Relaxed structures: Os2CdZn4Ga

In Os2CdZn4Ga, every Cd atom was replaced by Mg, Au or Hg. Each began in the structure of Os2CdZn4Ga, and the atoms and the lattice relaxed within its symmetry.

Os2CdZn4Ga (R-3m), unstable to distortion according to a learned potential, relaxed in RPBE (SIESTA):
{"group": "R-3m", "cell": {"a": 4.432, "c": 21.757}, "sites": [["Cd", "3b", 0, 0, 0.5], ["Ga", "3a", 0, 0, 0], ["Os", "6c", 0, 0, 0.2526], ["Zn", "6c", 0, 0, 0.1238], ["Zn", "6c", 0, 0, 0.3745]]}

Os2MgZn4Ga (R-3m), unstable to distortion according to a learned potential, relaxed in RPBE (SIESTA):
{"group": "R-3m", "cell": {"a": 4.398, "c": 21.607}, "sites": [["Ga", "3a", 0, 0, 0], ["Mg", "3b", 0, 0, 0.5], ["Os", "6c", 0, 0, 0.2528], ["Zn", "6c", 0, 0, 0.1261], ["Zn", "6c", 0, 0, 0.3766]]}

Os2AuZn4Ga (R-3m), unstable to distortion according to a learned potential, relaxed in RPBE (SIESTA):
{"group": "R-3m", "cell": {"a": 4.402, "c": 21.593}, "sites": [["Au", "3b", 0, 0, 0.5], ["Ga", "3a", 0, 0, 0], ["Os", "6c", 0, 0, 0.2537], ["Zn", "6c", 0, 0, 0.1258], ["Zn", "6c", 0, 0, 0.3763]]}

Os2HgZn4Ga (R-3m), unstable to distortion according to a learned potential, relaxed in RPBE (SIESTA):
{"group": "R-3m", "cell": {"a": 4.429, "c": 21.719}, "sites": [["Ga", "3a", 0, 0, 0], ["Hg", "3b", 0, 0, 0.5], ["Os", "6c", 0, 0, 0.252], ["Zn", "6c", 0, 0, 0.1235], ["Zn", "6c", 0, 0, 0.374]]}
